Relaxed structures: V5Ru

Superlattices of V5Ru and Ta5Ru were built with (100) interfaces. Each has n planes of V and then n of Ta, and n was varied. Indices refer to the conventional cell of the ordered crystal (Cmmm). On the cubic axes of the simpler crystal in which V and Ru aren't told apart, (100) is of the type {110}. Each stands free: its atoms and lattice relaxed, so the two kinds of layer share one in-plane lattice. The two pure crystals are given unstrained, in the same structure.

V5Ru (Cmmm), relaxed in r2SCAN:
{"group": "Cmmm", "cell": {"a": 4.226, "b": 8.953, "c": 4.168}, "sites": [["Ru", "2c", 0, 0.5, 0.5], ["V", "2a", 0, 0, 0], ["V", "4i", 0, 0.3319, 0], ["V", "4j", 0, 0.1636, 0.5]]}

V5Ru (Cmmm), relaxed in PBEsol:
{"group": "Cmmm", "cell": {"a": 4.189, "b": 8.884, "c": 4.152}, "sites": [["Ru", "2c", 0, 0.5, 0.5], ["V", "2a", 0, 0, 0], ["V", "4i", 0, 0.3317, 0], ["V", "4j", 0, 0.1644, 0.5]]}

V5Ru (Cmmm), relaxed in HSE06:
{"group": "Cmmm", "cell": {"a": 4.264, "b": 8.911, "c": 4.084}, "sites": [["Ru", "2c", 0, 0.5, 0.5], ["V", "2a", 0, 0, 0], ["V", "4i", 0, 0.3306, 0], ["V", "4j", 0, 0.1619, 0.5]]}

V5Ru (Cmmm), relaxed in HISS:
{"group": "Cmmm", "cell": {"a": 4.347, "b": 8.856, "c": 4.004}, "sites": [["Ru", "2c", 0, 0.5, 0.5], ["V", "2a", 0, 0, 0], ["V", "4i", 0, 0.3287, 0], ["V", "4j", 0, 0.1608, 0.5]]}

Ta5V5Ru2 (Pmmm), 1 + 1 superlattice, relaxed in PBEsol:
{"group": "Pmmm", "cell": {"a": 4.306, "b": 4.428, "c": 9.41}, "sites": [["Ru", "1f", 0.5, 0.5, 0], ["Ru", "1g", 0, 0.5, 0.5], ["Ta", "1a", 0, 0, 0], ["Ta", "2q", 0, 0, 0.3383], ["Ta", "2r", 0, 0.5, 0.1669], ["V", "1d", 0.5, 0, 0.5], ["V", "2s", 0.5, 0, 0.1695], ["V", "2t", 0.5, 0.5, 0.3415]]}

Ta5V5Ru2 (Pmmm), 1 + 1 superlattice, relaxed in HSE06:
{"group": "Pmmm", "cell": {"a": 4.267, "b": 4.492, "c": 9.479}, "sites": [["Ru", "1f", 0.5, 0.5, 0], ["Ru", "1g", 0, 0.5, 0.5], ["Ta", "1a", 0, 0, 0], ["Ta", "2q", 0, 0, 0.3386], ["Ta", "2r", 0, 0.5, 0.1657], ["V", "1d", 0.5, 0, 0.5], ["V", "2s", 0.5, 0, 0.1689], ["V", "2t", 0.5, 0.5, 0.3448]]}

Ta5V5Ru2 (Pmmm), 1 + 1 superlattice, relaxed in HISS:
{"group": "Pmmm", "cell": {"a": 4.211, "b": 4.579, "c": 9.449}, "sites": [["Ru", "1f", 0.5, 0.5, 0], ["Ru", "1g", 0, 0.5, 0.5], ["Ta", "1a", 0, 0, 0], ["Ta", "2q", 0, 0, 0.3377], ["Ta", "2r", 0, 0.5, 0.1664], ["V", "1d", 0.5, 0, 0.5], ["V", "2s", 0.5, 0, 0.1688], ["V", "2t", 0.5, 0.5, 0.3479]]}

Ta5V5Ru2 (Pmma), 2 + 2 superlattice, relaxed in PBEsol:
{"group": "Pmma", "cell": {"a": 9.379, "b": 4.441, "c": 8.607}, "sites": [["Ru", "2f", 0.25, 0.5, 0.3883], ["Ru", "2f", 0.25, 0.5, 0.8631], ["Ta", "2e", 0.25, 0, 0.1365], ["Ta", "4i", 0.087, 0, 0.8622], ["Ta", "4j", 0.0856, 0.5, 0.1349], ["V", "2e", 0.25, 0, 0.6109], ["V", "4i", 0.0821, 0, 0.389], ["V", "4j", 0.0877, 0.5, 0.6139]]}

Ta5V5Ru2 (Pmma), 2 + 2 superlattice, relaxed in HSE06:
{"group": "Pmma", "cell": {"a": 9.431, "b": 4.487, "c": 8.573}, "sites": [["Ru", "2f", 0.25, 0.5, 0.3905], ["Ru", "2f", 0.25, 0.5, 0.862], ["Ta", "2e", 0.25, 0, 0.1389], ["Ta", "4i", 0.088, 0, 0.8612], ["Ta", "4j", 0.0869, 0.5, 0.1358], ["V", "2e", 0.25, 0, 0.6083], ["V", "4i", 0.0823, 0, 0.391], ["V", "4j", 0.0893, 0.5, 0.6126]]}

Ta5V5Ru2 (Pmma), 2 + 2 superlattice, relaxed in HISS:
{"group": "Pmma", "cell": {"a": 9.419, "b": 4.508, "c": 8.515}, "sites": [["Ru", "2f", 0.25, 0.5, 0.3919], ["Ru", "2f", 0.25, 0.5, 0.8623], ["Ta", "2e", 0.25, 0, 0.1419], ["Ta", "4i", 0.0887, 0, 0.8614], ["Ta", "4j", 0.0874, 0.5, 0.1366], ["V", "2e", 0.25, 0, 0.608], ["V", "4i", 0.0817, 0, 0.3918], ["V", "4j", 0.0901, 0.5, 0.6129]]}

Ta5Ru (Cmmm), relaxed in r2SCAN:
{"group": "Cmmm", "cell": {"a": 4.579, "b": 9.832, "c": 4.558}, "sites": [["Ru", "2c", 0, 0.5, 0.5], ["Ta", "2a", 0, 0, 0], ["Ta", "4i", 0, 0.3364, 0], ["Ta", "4j", 0, 0.1606, 0.5]]}

Ta5Ru (Cmmm), relaxed in PBEsol:
{"group": "Cmmm", "cell": {"a": 4.55, "b": 9.754, "c": 4.537}, "sites": [["Ru", "2c", 0, 0.5, 0.5], ["Ta", "2a", 0, 0, 0], ["Ta", "4i", 0, 0.3363, 0], ["Ta", "4j", 0, 0.1615, 0.5]]}

Ta5Ru (Cmmm), relaxed in HSE06:
{"group": "Cmmm", "cell": {"a": 4.582, "b": 9.83, "c": 4.546}, "sites": [["Ru", "2c", 0, 0.5, 0.5], ["Ta", "2a", 0, 0, 0], ["Ta", "4i", 0, 0.3368, 0], ["Ta", "4j", 0, 0.1596, 0.5]]}

Ta5Ru (Cmmm), relaxed in HISS:
{"group": "Cmmm", "cell": {"a": 4.587, "b": 9.812, "c": 4.537}, "sites": [["Ru", "2c", 0, 0.5, 0.5], ["Ta", "2a", 0, 0, 0], ["Ta", "4i", 0, 0.3372, 0], ["Ta", "4j", 0, 0.1588, 0.5]]}
